Tetragonal ZrMn2As2 from first principles

ZrMn2As2 was built from ZrCo2P2 (I4/mmm) by replacing P by As, then replacing Co by Mn.

How was it computed?
The geometry is from r2SCAN (our DFT code, 500 eV cutoff) under symmetry constraints. Values from the hybrid HSE06 (our DFT code) and PBEsol (our DFT code) follow a separate relaxation.

Computing times, on virtual CPUs of a shared AMD EPYC server
Method | k-points | One run
r2SCAN (our DFT code) | 11×11×11 | 1.7 min on 1 CPU
PBEsol (our DFT code) | 11×11×11 | 60 s on 1 CPU
MS-PBEl (VASP) | 11×11×11 | not given
TPSS (VASP) | 11×11×11 | not given
HSE06 (our DFT code) | 9×9×9 | 73 s on 12 CPUs
PBEsol+DMFT (w2dynamics) | 12×12×12 | not given
One run is the wall time to compute the 5-atom cell from scratch, at fixed geometry with those k-points, plus any analysis of its bands, orbitals and charges, which differs between methods. DMFT's k-points and times are for primitive cells, which can have fewer atoms, and one run covers its bands and all the iterations of its loop.

r2SCAN tends to overstate a metal's moments. The formation energy's elemental references include antiferromagnetic fcc Mn. HSE06 tends to make a metal's bands too wide and its moments too large, so a GGA is often nearer to measurement. The density of states is a broadened average over interpolated bands, and can be 20% or more from the value at the Fermi level itself. Bulk ZrMn2As2 was computed with parallel spins. At its relaxed geometry under PBEsol, the lower of two antiparallel starts ends about 30 meV per magnetic atom higher, and no other order was tried. That test may not hold for r2SCAN, which finds much larger moments.

Where are the atoms?
The crystal is tetragonal, I4/mmm (No. 139), with a = 3.714 Å, c = 12.034 Å. Its sites are As 4e (0, 0, 0.3867); Mn 4d (0, 1/2, 1/4); Zr 2a (0, 0, 0).

What does the calculation predict?
Property | r2SCAN | HSE06 | PBEsol
Formation energy (eV/atom) | −0.516 | −0.415 | −0.447
Spin moment per atom (μB) | 1.31 | 1.52 | 0.82
Volume per atom (Å³) | 16.60 | 17.40 | 15.14
Bulk modulus (GPa) | n/a | n/a | 140
Density of states at E_F (states/eV per atom) | 0.53 | 0.45 | 0.68
Shear modulus (GPa) | n/a | n/a | 21

It has no band gap in r2SCAN, and the states at the Fermi level are mainly Mn d and Zr d. It has none in HSE06 either. The machine-learned potential MACE-MPA-0 disagrees on the shear modulus, giving 42 GPa. Dynamical mean-field theory (PBEsol+DMFT in w2dynamics; U = 6 eV and J = 0.76 eV on Mn d; a static U of 2 eV on As p) describes the paramagnet at 600 K. Such results depend on U and J, and some true Mott insulators stay metals. The paramagnet is a bad metal, in which d electrons of Mn scatter too strongly to form quasiparticles, so it has no mass enhancement. It has unscreened d moments of up to 2.9 μB.

What is known of its stability?
At 0 K, r2SCAN finds no imaginary vibration at the zone centre.